Zr4Co3As6P2 (P-4m2)

The starting structure is that of Hf4Ni3As8 (P-4m2), with Ni replaced by Co, the As on one of its sites replaced by P, and Hf replaced by Zr.

Method
VASP relaxed the atoms and the lattice in PBE, with PBE PAW potentials (P, Co, As, Zr_sv), a 520 eV cutoff, Gaussian smearing of 0.1 eV and 7×7×2 k-points along the computed cell's own vectors. The spins are collinear and spin–orbit coupling is left out, so no moment has an orbital part. An atom's moment is the part within a sphere round it, so the atoms' moments needn't add up to the cell's. In a test, such moments on V to Ni lay typically 0.2 to 0.4 μB from measured ordered moments. In a test, a search of spin orders like the one below ended with antiparallel spins for three in four known antiferromagnets, and with parallel ones for seven in eight ferromagnets.

Computing times, on virtual CPUs of a shared Intel Xeon server
Method | k-points | Work | Runs | Total CPU time
PBE (VASP) | 7×7×2 | 1 cell of 15 atoms, relaxed | 3 | 62 min
A total includes any relaxation, mostly from another method's geometry, and further runs for band edges, spin states, other properties or references, whose cells and meshes can differ.

The PBE formation energy is against the pure elements, each relaxed by the same method, and has no fitted corrections. In a test on known compounds, such values lay typically 0.05 eV per atom from measured enthalpies, and over 0.18 in one case of ten. It doesn't show whether the crystal is stable against other compounds.

Results
Net spin moment of the 15-atom cell: PBE gives 1.71 μB
Formation energy: PBE gives −0.784 eV/atom
Volume: PBE gives 16.77 Å³ per atom

In PBE the state given has parallel spins, and no gap or one of under 0.1 eV. Its spins started with sizes of 2.5 μB on Co. The crystal was first relaxed from a start with parallel spins, and one other pattern of signs was then tried at that geometry. The first state is the one given. The other had no atom with a moment of 0.1 μB or more, with a net moment of 0.00 μB for this cell, and lay 16 meV per atom of Co above it. An order that wasn't tried may lie lower. The relaxation kept the symmetry of the atoms and their starting spins. Any distortions of under 0.02 Å were then averaged out.

Structure
The crystal is tetragonal, P-4m2 (No. 115), with a = 3.813 Å, c = 17.298 Å. These and the sites are of the conventional cell, and the computed one has 15 atoms.

Element | Site | Position | Spin moment in PBE (μB)
P | 2g | 0, 1/2, 0.0617 | 0.00
Co | 1d | 0, 0, 1/2 | 0.76
Co | 1b | 1/2, 1/2, 0 | 0.01
Co | 1c | 1/2, 1/2, 1/2 | 0.76
As | 2g | 1/2, 0, 0.4203 | 0.01
As | 2e | 0, 0, 0.2400 | 0.00
As | 2f | 1/2, 1/2, 0.2406 | 0.00
Zr | 2g | 1/2, 0, 0.1125 | 0.00
Zr | 2g | 0, 1/2, 0.3663 | 0.06